Relaxed structures: Cs2O

In Cs2O, a fraction x of the Cs atoms was replaced by Rb. Every composition used one cell of 12 atoms with 8 of these sites, and the atoms and the lattice relaxed.

Cs3RbO2 (R-3m), relaxed in r2SCAN (VASP):
{"group": "R-3m", "cell": {"a": 8.416, "c": 19.648}, "sites": [["Cs", "18h", 0.0002, 0.5001, 0.7432], ["O", "3a", 0, 0, 0], ["O", "9e", 0, 0.5, 0], ["Rb", "6c", 0, 0, 0.2666]]}

Cs3RbO2 (R-3m), relaxed in LDA (CP2K):
{"group": "R-3m", "cell": {"a": 8.003, "c": 19.346}, "sites": [["Cs", "18h", 0.0003, 0.5001, 0.7458], ["O", "3a", 0, 0, 0], ["O", "9e", 0, 0.5, 0], ["Rb", "6c", 0, 0, 0.2634]]}

Cs3Rb5O4 (Cm), relaxed in r2SCAN (VASP) (doubtful: it relaxed to a cell whose proportions differ from the given one's by over 8%):
{"group": "Cm", "cell": {"a": 12.809, "b": 8.535, "c": 7.811, "beta": 118.6}, "sites": [["Cs", "2a", 0.2492, 0, 0.7405], ["Cs", "2a", 0.2503, 0.5, 0.2531], ["Cs", "2a", 0.2507, 0.5, 0.7388], ["O", "2a", 0.4969, 0, 0.0036], ["O", "2a", 0.4997, 0.5, 0.9992], ["O", "4b", 0.2534, 0.249, 0.4967], ["Rb", "2a", 0.2413, 0, 0.2612], ["Rb", "4b", 0.0118, 0.2487, 0.2367], ["Rb", "4b", 0.4908, 0.2487, 0.7684]]}

Cs3Rb5O4 (Cm), relaxed in LDA (CP2K):
{"group": "Cm", "cell": {"a": 12.793, "b": 8.104, "c": 7.749, "beta": 122.08}, "sites": [["Cs", "2a", 0.2458, 0.5, 0.7384], ["Cs", "2a", 0.2467, 0, 0.7407], ["Cs", "2a", 0.2552, 0.5, 0.2569], ["O", "2a", 0.4987, 0.5, 0.9974], ["O", "2a", 0.4995, 0, 0.0021], ["O", "4b", 0.2524, 0.2495, 0.4985], ["Rb", "2a", 0.244, 0, 0.2636], ["Rb", "4b", 0.008, 0.2492, 0.2341], ["Rb", "4b", 0.4946, 0.2492, 0.7678]]}
